Trigonal GaBNAs from first principles

The starting structure is that of GaAs (F-43m), with half of the As replaced by N and half of the Ga replaced by B in one ordered arrangement.

How was it computed?
The geometry is from PBEsol (VASP, 520 eV cutoff) under symmetry constraints. Values from the machine-learned potential PET-MAD-S 1.6 follow a separate relaxation.

Computing times, on virtual CPUs of a shared server
Method | k-points | One run
PBEsol (VASP) | 14×14×14 | 2.2 min on 1 CPU
r2SCAN (VASP) | 14×14×14 | 3.8 min on 4 CPUs
PET-MAD-S 1.6 | n/a | under 1 s on 1 CPU
One run is the wall time to compute the 4-atom cell from scratch, at fixed geometry with those k-points, plus any analysis of its bands, orbitals and charges, which differs between methods.

Where are the atoms?
The crystal is trigonal, R3m (No. 160, hexagonal axes), with a = 3.288 Å, c = 16.299 Å. Its sites are B 3a (0, 0, 0.4831); N 3a (0, 0, 0.3877); Ga 3a (0, 0, 0.0142); As 3a (0, 0, 0.8650). Ga has 1 As at 2.43 and 3 N at 2.01 Å; B has 3 As at 2.06 and 1 N at 1.55 Å.

What does the calculation predict?
Formation energy (eV/atom): PBEsol gives −0.317, PET-MAD-S 1.6 gives −0.346
Volume per atom (Å³): PBEsol gives 12.71, PET-MAD-S 1.6 gives 12.69
Bulk modulus (GPa): PET-MAD-S 1.6 gives 142
Highest TO phonon at Γ (cm⁻¹): PBEsol gives 906, PET-MAD-S 1.6 gives 881

It has no band gap in PBEsol.

What is known of its stability?
At 0 K, PBEsol finds no imaginary vibration at the zone centre.